Crystal record: Mo2VReS8 (Pmm2)

The starting structure is that of MoS2 (P6_3/mmc), with 1/4 of the Mo replaced by V and 1/4 of the Mo replaced by Re in one ordered arrangement.

How was it computed?
The geometry is from PBE+D3(BJ) (VASP, 500 eV cutoff) under symmetry constraints.

Computing times, on virtual CPUs of a shared server
Method | k-points | One run
PBE+D3(BJ) (VASP) | 10×3×6 | not given
r2SCAN (Quantum ESPRESSO) | 10×3×6 | 13 min on 12 CPUs
One run is the wall time to compute the 12-atom cell from scratch, at fixed geometry with those k-points, plus any analysis of its bands, orbitals and charges, which differs between methods.

The density of states is a broadened average over interpolated bands, and can be 20% or more from the value at the Fermi level itself. The formation energy's elemental references include the S8 molecule. The k-mesh alone can make changes of about 3% in the density of states, so its trend here is hardly resolved.

What does the calculation predict?
Method | Formation energy (eV/atom) | Volume per atom (Å³) | Density of states within 0.4 eV of E_F (states/eV per atom)
PBE+D3(BJ) | −0.872 | 16.58 | 0.41

It has no band gap in PBE+D3(BJ), and the states at the Fermi level are mainly Re d, Mo d and V d.

Where are the atoms?
The crystal is orthorhombic (Pmm2). Its primitive cell in POSCAR format:
Mo2VReS8
1.0
0 3.146 0
0 0 11.6232
5.4414 0 0
S V Mo Re
8 1 2 1
Direct
0.5 0.3714 0.1746
0.5 0.133 0.831
0.5 0.6286 0.1746
0.5 0.867 0.831
0 0.3689 0.6611
0 0.1362 0.3332
0 0.6311 0.6611
0 0.8638 0.3332
0 0.5 0.3343
0.5 0 0.1715
0.5 0.5 0.8342
0 0 0.6602